Relaxed structures: Hf3Nb3Al2C4

In Hf3Nb3Al2C4, one C atom in 12 (next to 6 Nb) was replaced by N or Si. All runs used one cell of 36 atoms, in which the atoms and the lattice relaxed.

Hf3Nb3Al2C4 (P-3m1), relaxed in PBE (VASP):
{"group": "P-3m1", "cell": {"a": 3.214, "c": 19.364}, "sites": [["Al", "2c", 0, 0, 0.2432], ["C", "2d", "1/3", "2/3", 0.0681], ["C", "2d", "1/3", "2/3", 0.4281], ["Hf", "1b", 0, 0, 0.5], ["Hf", "2d", "1/3", "2/3", 0.6344], ["Nb", "1a", 0, 0, 0], ["Nb", "2d", "1/3", "2/3", 0.8725]]}

N substituting for C (next to 6 Nb) in Hf3Nb3Al2C4 (P-3m1), 1 in 12, relaxed in PBE (VASP):
{"group": "P31m", "cell": {"a": 5.553, "c": 19.388}, "sites": [["Al", "3c", 0, 0.3336, 0.7567], ["Al", "3c", 0, 0.3349, 0.2432], ["C", "1a", 0, 0, 0.428], ["C", "2b", "1/3", "2/3", 0.068], ["C", "2b", "1/3", "2/3", 0.4281], ["C", "3c", 0, 0.6667, 0.5718], ["C", "3c", 0, 0.6672, 0.9328], ["Hf", "1a", 0, 0, 0.6344], ["Hf", "2b", "1/3", "2/3", 0.6344], ["Hf", "3c", 0, 0.3333, 0.4999], ["Hf", "3c", 0, 0.6666, 0.3655], ["N", "1a", 0, 0, 0.0665], ["Nb", "1a", 0, 0, 0.8724], ["Nb", "2b", "1/3", "2/3", 0.8723], ["Nb", "3c", 0, 0.3369, 0.9997], ["Nb", "3c", 0, 0.6693, 0.1282]]}

Si substituting for C (next to 6 Nb) in Hf3Nb3Al2C4 (P-3m1), 1 in 12, relaxed in PBE (VASP):
{"group": "P31m", "cell": {"a": 5.62, "c": 19.466}, "sites": [["Al", "3c", 0, 0.324, 0.2467], ["Al", "3c", 0, 0.3308, 0.7552], ["C", "1a", 0, 0, 0.4295], ["C", "2b", "1/3", "2/3", 0.0656], ["C", "2b", "1/3", "2/3", 0.4296], ["C", "3c", 0, 0.6665, 0.5722], ["C", "3c", 0, 0.6665, 0.9285], ["Hf", "1a", 0, 0, 0.6337], ["Hf", "2b", "1/3", "2/3", 0.6341], ["Hf", "3c", 0, 0.3334, 0.501], ["Hf", "3c", 0, 0.6663, 0.368], ["Nb", "1a", 0, 0, 0.8715], ["Nb", "2b", "1/3", "2/3", 0.8684], ["Nb", "3c", 0, 0.3517, 0.9947], ["Nb", "3c", 0, 0.6307, 0.1326], ["Si", "1a", 0, 0, 0.0733]]}
